Computed properties of NaZn2GaO4 (I-42m)

This crystal was derived from NaCd2GaO4 (I-42m) by replacing Cd by Zn.

The geometry is from HSE06 (our DFT code, 420 eV cutoff) under symmetry constraints. Values from r2SCAN (our DFT code), the hybrid r2SCANh+SOC (our DFT code) and PBEsol+U (our DFT code; an effective U of 7.5 eV on Zn d (orthogonalised atomic orbitals)) follow a separate relaxation.

Computing times, on virtual CPUs of a shared AMD EPYC server
Method | k-points | One run
HSE06 (our DFT code) | 7×7×7 | 63 s on 4 CPUs
r2SCAN (our DFT code) | 7×7×7 | 46 s on 1 CPU
PBEsol+U (our DFT code) | 7×7×7 | 21 s on 1 CPU
r2SCANh+SOC (our DFT code) | 3×3×3 | 3.2 min on 2 CPUs
RPA@r2SCAN (VASP) | n/a | not given
One run is the wall time to compute the 8-atom cell from scratch, at fixed geometry with those k-points, plus any analysis of its bands, orbitals and charges, which differs between methods. Semilocal runs correct the energies, forces and stresses of r2SCANh+SOC (our DFT code) for a coarse k-mesh, and a single run's time leaves them out. The RPA's time for a cell covers about twenty starts of its program, on the primitive cell and several k-meshes, which count as one run.

r2SCANh is a global hybrid on r2SCAN. A review of the runs doubts the formation energy from RPA@r2SCAN (VASP), as the k-mesh, or the interpolation on it, may be too coarse.

data_NaZn2GaO4
_symmetry_space_group_name_H-M 'I-42m'
_symmetry_Int_Tables_number 121
_cell_length_a 4.812
_cell_length_b 4.812
_cell_length_c 8.545
_cell_angle_alpha 90
_cell_angle_beta 90
_cell_angle_gamma 90
loop_
_atom_site_label
_atom_site_fract_x
_atom_site_fract_y
_atom_site_fract_z
O1 0.284 0.284 0.1315
Na1 0 0 0
Ga1 0 0 0.5
Zn1 0 0.5 0.25

Na has 4 O at 2.24 Å; Zn has 4 O at 1.99 Å; Ga has 4 O at 1.85 Å.

At 0 K, HSE06 finds no imaginary vibration at the zone centre. The RPA's numerical error is about 5 meV per atom in a crystal with a clear gap and 15 in one without, or at times three times that, so it doesn't resolve smaller differences. In RPA@r2SCAN (VASP), at the HSE06 geometry, this crystal's formation energy from the elements is −1.889 eV/atom.

Property | Method and value
Band gap (eV) | HSE06 gives 3.34, r2SCAN gives 2.12, r2SCANh+SOC gives 3.04, PBEsol+U gives 1.86
Formation energy (eV/atom) | HSE06 gives −1.707, r2SCAN gives −1.812
Volume per atom (Å³) | HSE06 gives 12.37, r2SCAN gives 12.23, r2SCANh+SOC gives 12.15, PBEsol+U gives 12.34
Mean static permittivity | PBEsol+U gives 7.6
Bulk modulus (GPa) | PBEsol+U gives 115
Harmonic-mean electron mass (m_e) | r2SCAN gives 0.270, PBEsol+U gives 0.247
Harmonic-mean hole mass (m_e) | r2SCAN gives 0.80, PBEsol+U gives 0.69
Mean electronic permittivity | PBEsol+U gives 3.87

In HSE06 the gap is direct.